Computed properties of In2SSeTe (Pm)

This crystal was modelled from Sb2SSeTe (Pm; itself made from Sb2Te3 by substitution) by replacing Sb by Bi, then replacing Bi by In.

We optimised the atoms and lattice with plane-wave r2SCAN+D3(BJ) in VASP, keeping the symmetry. We then ran the hybrid HSE06+D3(BJ) (VASP) on the result. For comparison we relaxed it with rev-vdW-DF2 (VASP).

Computing times, on virtual CPUs of a shared Intel Xeon server
Method | k-points | One run
r2SCAN+D3(BJ) (VASP) | 4×6×3 | not given
r2SCAN+D3(BJ) (GPAW) | 4×6×3 | 9.4 min on 8 CPUs
rev-vdW-DF2 (VASP) | 4×6×3 | not given
r2SCAN+rVV10 (VASP) | 4×6×3 | not given
MVS (VASP) | 4×6×3 | not given
N12-SX (VASP) | 2×4×2 | not given
HSE06+D3(BJ) (VASP) | 3×4×2 | not given
One run is the wall time to compute the 10-atom cell from scratch, at fixed geometry with those k-points, plus any analysis of its bands, orbitals and charges, which differs between methods. Semilocal runs correct the energies, forces and stresses of HSE06+D3(BJ) (VASP) for a coarse k-mesh, and a single run's time leaves them out.

An atom moved by 1.1 Å as the cell relaxed, so its bonds may not be those that it was built with. The cell's proportions changed by 28% as it relaxed. Spin-orbit coupling is left out of the properties listed below, though the crystal holds Te. The formation energy's elemental references include the S8 molecule. The HSE06+D3(BJ) k-mesh is coarse, which can put its gap about 0.05 eV off.

The crystal is monoclinic (Pm). Its primitive cell in fractional coordinates:
a, b, c = 7.06, 4.118, 10.833 Å; α, β, γ = 90°, 114.2°, 90°
S 0.1115 0 0.9643
S 0.1703 0.5 0.3116
Se 0.7602 0.5 0.677
Se 0.6106 0.5 0.9708
In 0.6899 0 0.8123
In 0.2618 0 0.2098
In 0.1715 0.5 0.808
In 0.7826 0.5 0.2267
Te 0.6924 0 0.3683
Te 0.2492 0 0.6512

At 0 K, the machine-learned potential PET-OMat-S+D3(BJ) finds no imaginary vibration in a supercell of 80 atoms.

Property | r2SCAN+D3(BJ) | HSE06+D3(BJ) | rev-vdW-DF2
Band gap (eV) | 0.64 | 0.97 | 0.16
Formation energy (eV/atom) | −0.617 | n/a | −0.448
Volume per atom (Å³) | 28.73 | n/a | 28.90
Harmonic-mean electron mass (m_e) | 0.148 | 0.149 | n/a
Harmonic-mean hole mass (m_e) | 0.46 | 0.45 | n/a

In r2SCAN+D3(BJ) the gap is nearly direct; the valence edge is mainly Te p. MVS in the program VASP disagrees on the band gap, giving 1.25 eV.